Relaxed structures: MoO3

A uniaxial stress strained MoO3 along [010]. Positive strain is tensile. The atoms and the rest of the lattice relaxed, so that the only stress is the imposed one.

MoO3 (P21/m), -0.5% uniaxial strain along [010], relaxed in rev-vdW-DF2 (VASP):
{"group": "P2_1/m", "cell": {"a": 3.907, "b": 3.684, "c": 7.286, "beta": 103.29}, "sites": [["Mo", "2e", 0.3389, 0.75, 0.2932], ["O", "2e", 0.095, 0.25, 0.6749], ["O", "2e", 0.2763, 0.75, 0.0567], ["O", "2e", 0.4459, 0.25, 0.3697]]}

MoO3 (P21/m), -0.5% uniaxial strain along [010], relaxed in LDA (SIESTA):
{"group": "P2_1/m", "cell": {"a": 3.821, "b": 3.666, "c": 6.963, "beta": 103.73}, "sites": [["Mo", "2e", 0.345, 0.75, 0.2885], ["O", "2e", 0.0992, 0.25, 0.6757], ["O", "2e", 0.2709, 0.75, 0.0398], ["O", "2e", 0.4457, 0.25, 0.3676]]}

MoO3 (P21/m), +0.5% uniaxial strain along [010], relaxed in rev-vdW-DF2 (VASP):
{"group": "P2_1/m", "cell": {"a": 3.897, "b": 3.721, "c": 7.238, "beta": 103.45}, "sites": [["Mo", "2e", 0.3408, 0.75, 0.2941], ["O", "2e", 0.0943, 0.25, 0.6735], ["O", "2e", 0.276, 0.75, 0.0558], ["O", "2e", 0.4433, 0.25, 0.3684]]}

MoO3 (P21/m), +0.5% uniaxial strain along [010], relaxed in LDA (SIESTA):
{"group": "P2_1/m", "cell": {"a": 3.812, "b": 3.702, "c": 6.929, "beta": 103.89}, "sites": [["Mo", "2e", 0.3476, 0.75, 0.2893], ["O", "2e", 0.0979, 0.25, 0.6741], ["O", "2e", 0.2706, 0.75, 0.0392], ["O", "2e", 0.4429, 0.25, 0.3659]]}

MoO3 (P21/m), +1% uniaxial strain along [010], relaxed in rev-vdW-DF2 (VASP):
{"group": "P2_1/m", "cell": {"a": 3.893, "b": 3.74, "c": 7.213, "beta": 103.53}, "sites": [["Mo", "2e", 0.3416, 0.75, 0.2944], ["O", "2e", 0.094, 0.25, 0.6729], ["O", "2e", 0.2758, 0.75, 0.0553], ["O", "2e", 0.442, 0.25, 0.3678]]}

MoO3 (P21/m), +1% uniaxial strain along [010], relaxed in LDA (SIESTA):
{"group": "P2_1/m", "cell": {"a": 3.807, "b": 3.721, "c": 6.905, "beta": 103.98}, "sites": [["Mo", "2e", 0.3493, 0.75, 0.2897], ["O", "2e", 0.0971, 0.25, 0.6733], ["O", "2e", 0.2705, 0.75, 0.0386], ["O", "2e", 0.4417, 0.25, 0.365]]}

MoO3 (P21/m), +1% uniaxial strain along [010], other dimensions held, relaxed in rev-vdW-DF2 (VASP):
{"group": "P2_1/m", "cell": {"a": 3.902, "b": 3.74, "c": 7.264, "beta": 103.38}, "sites": [["Mo", "2e", 0.3414, 0.75, 0.296], ["O", "2e", 0.0934, 0.25, 0.6721], ["O", "2e", 0.2776, 0.75, 0.0587], ["O", "2e", 0.4423, 0.25, 0.3689]]}

MoO3 (P21/m), +1% uniaxial strain along [010], other dimensions held, relaxed in LDA (SIESTA):
{"group": "P2_1/m", "cell": {"a": 3.817, "b": 3.721, "c": 6.939, "beta": 103.82}, "sites": [["Mo", "2e", 0.3482, 0.75, 0.2909], ["O", "2e", 0.0972, 0.25, 0.673], ["O", "2e", 0.272, 0.75, 0.0412], ["O", "2e", 0.4418, 0.25, 0.3659]]}
